Relaxed structures: TaAu4

One point defect at a time was put into TaAu4: Au-on-Ta antisite; Au vacancy (site 2 of 2); H interstitial. The perfect cell has 30 atoms. Its lattice was held, and the atoms relaxed.

A neutral Au-on-Ta antisite in TaAu4 (C2/m), 30-atom cell, relaxed in r2SCAN:
{"group": "C2/m", "cell": {"a": 9.04, "b": 12.693, "c": 9.046, "beta": 90.02}, "sites": [["Au", "2a", 0, 0, 0], ["Au", "4i", 0.098, 0, 0.3072], ["Au", "4i", 0.0999, 0.5, 0.7972], ["Au", "4i", 0.1936, 0.5, 0.0923], ["Au", "4i", 0.2015, 0, 0.605], ["Au", "8j", 0.0926, 0.1681, 0.7983], ["Au", "8j", 0.0927, 0.3334, 0.2985], ["Au", "8j", 0.2009, 0.3343, 0.59], ["Au", "8j", 0.203, 0.1698, 0.0963], ["Ta", "2d", 0, 0.5, 0.5], ["Ta", "4g", 0, 0.3326, 0], ["Ta", "4h", 0, 0.1639, 0.5]]}

A neutral Au-on-Ta antisite in TaAu4 (C2/m), 30-atom cell, relaxed in PBEsol:
{"group": "C2/m", "cell": {"a": 9.001, "b": 12.532, "c": 8.997, "beta": 90.06}, "sites": [["Au", "2a", 0, 0, 0], ["Au", "4i", 0.0988, 0, 0.6946], ["Au", "4i", 0.0988, 0.5, 0.2017], ["Au", "4i", 0.195, 0.5, 0.9064], ["Au", "4i", 0.2007, 0, 0.3966], ["Au", "8j", 0.0936, 0.168, 0.2015], ["Au", "8j", 0.094, 0.3332, 0.7011], ["Au", "8j", 0.2002, 0.3341, 0.4086], ["Au", "8j", 0.2028, 0.1695, 0.9031], ["Ta", "2d", 0, 0.5, 0.5], ["Ta", "4g", 0, 0.3325, 0], ["Ta", "4h", 0, 0.1638, 0.5]]}

A neutral Au vacancy (site 2 of 2) in TaAu4 (C2/m), 30-atom cell, relaxed in r2SCAN:
29
Lattice="-3.1957 3.1965 6.3464 -3.1957 3.1965 -6.3464 -6.3957 -6.3974 0" pbc="T T T"
Au -3.85 1.285 -4.305
Au -8.897 -1.309 -4.232
Ta -6.379 -0.009 -4.247
Ta -9.577 -3.21 -2.175
Au -7.069 -1.881 -2.1
Au -4.501 -0.653 -2.107
Au -8.269 0.665 -2.104
Au -1.887 0.67 -2.114
Au -5.71 1.916 -2.126
Au -10.92 -0.758 -2.025
Au -7.708 -3.922 0
Au -5.077 -2.512 0
Au -9.057 -1.468 0
Au -2.522 -1.291 0
Ta -12.765 -0.008 0
Ta -6.352 0.044 0
Au -10.25 1.278 0
Au -3.989 1.596 0
Au -7.674 2.517 0
Au -10.92 -0.758 2.025
Au -7.069 -1.881 2.1
Au -4.501 -0.653 2.107
Au -8.269 0.665 2.104
Au -1.887 0.67 2.114
Au -5.71 1.916 2.126
Ta -9.577 -3.21 2.175
Au -8.897 -1.309 4.232
Ta -6.379 -0.009 4.247
Au -3.85 1.285 4.305

A neutral Au vacancy (site 2 of 2) in TaAu4 (C2/m), 30-atom cell, relaxed in PBEsol:
29
Lattice="-3.1842 3.1807 6.2659 -3.1842 3.1807 -6.2659 -6.3651 -6.358 0" pbc="T T T"
Au -8.87 -1.293 -4.179
Ta -6.353 -0.003 -4.193
Au -3.831 1.281 -4.241
Ta -9.542 -3.183 -2.136
Au -7.034 -1.871 -2.081
Au -4.481 -0.643 -2.084
Au -8.239 0.662 -2.078
Au -1.883 0.661 -2.087
Au -5.691 1.913 -2.087
Au -10.872 -0.733 -2.015
Au -7.675 -3.879 0
Au -5.059 -2.502 0
Au -9.006 -1.423 0
Au -2.515 -1.28 0
Ta -12.709 -0.002 0
Ta -6.338 0.034 0
Au -10.201 1.278 0
Au -3.945 1.52 0
Au -7.634 2.518 0
Au -10.872 -0.733 2.015
Ta -9.542 -3.183 2.136
Au -7.034 -1.871 2.081
Au -4.481 -0.643 2.084
Au -8.239 0.662 2.078
Au -1.883 0.661 2.087
Au -5.691 1.913 2.087
Au -8.87 -1.293 4.179
Ta -6.353 -0.003 4.193
Au -3.831 1.281 4.241

A neutral H interstitial in TaAu4 (C2/m), 30-atom cell, relaxed in r2SCAN:
31
Lattice="-3.1957 3.1965 6.3464 -3.1957 3.1965 -6.3464 -6.3957 -6.3974 0" pbc="T T T"
Au -8.879 -1.288 -4.318
Ta -6.353 -0.022 -4.225
Au -3.86 1.308 -4.245
Au -7.016 -1.853 -2.115
H -9.494 -1.5 -2.115
Au -4.447 -0.667 -2.115
Au -11.089 -0.572 -2.115
Au -8.207 0.699 -2.115
Au -1.844 0.658 -2.115
Au -5.674 1.892 -2.115
Ta -3.203 3.156 -2.115
Ta -6.418 -6.364 0.028
Au -7.715 -3.848 -0.006
Au -5.032 -2.527 -0.003
Au -2.49 -1.322 0.005
Ta -6.353 -0.022 -0.006
Au -10.22 1.284 -0.04
Au -3.86 1.308 0.014
Au -7.663 2.506 0.013
Au -5.065 3.905 -0.008
Au -8.879 -1.288 0.087
Ta -9.614 -3.168 2.087
Au -10.91 -0.652 2.122
Au -4.467 -0.69 2.102
Au -8.227 0.67 2.118
Au -1.87 0.708 2.124
Au -5.686 1.875 2.111
Au -7.024 -1.913 2.156
Au -8.942 -1.219 4.231
Ta -6.381 -0.032 4.231
Au -3.899 1.265 4.231

A neutral H interstitial in TaAu4 (C2/m), 30-atom cell, relaxed in PBEsol:
31
Lattice="-3.1842 3.1807 6.2659 -3.1842 3.1807 -6.2659 -6.3651 -6.358 0" pbc="T T T"
Au -8.855 -1.275 -4.252
Ta -6.33 -0.019 -4.173
Au -3.842 1.301 -4.191
Au -6.98 -1.854 -2.089
H -9.387 -1.45 -2.089
Au -4.434 -0.657 -2.089
Au -11.006 -0.581 -2.089
Au -8.177 0.695 -2.089
Au -1.85 0.659 -2.089
Au -5.662 1.891 -2.089
Ta -3.198 3.143 -2.089
Ta -6.385 -6.328 0.021
Au -7.674 -3.818 -0.004
Au -5.017 -2.516 -0.001
Au -2.491 -1.307 0.004
Ta -6.33 -0.019 -0.005
Au -10.177 1.283 -0.032
Au -3.842 1.301 0.014
Au -7.636 2.506 0.01
Au -5.058 3.876 -0.003
Au -8.855 -1.275 0.075
Ta -9.57 -3.148 2.068
Au -6.992 -1.897 2.121
Au -4.451 -0.675 2.078
Au -10.858 -0.638 2.092
Au -8.201 0.664 2.09
Au -1.874 0.695 2.092
Au -5.675 1.874 2.085
Au -8.901 -1.229 4.177
Ta -6.354 -0.024 4.177
Au -3.875 1.272 4.177
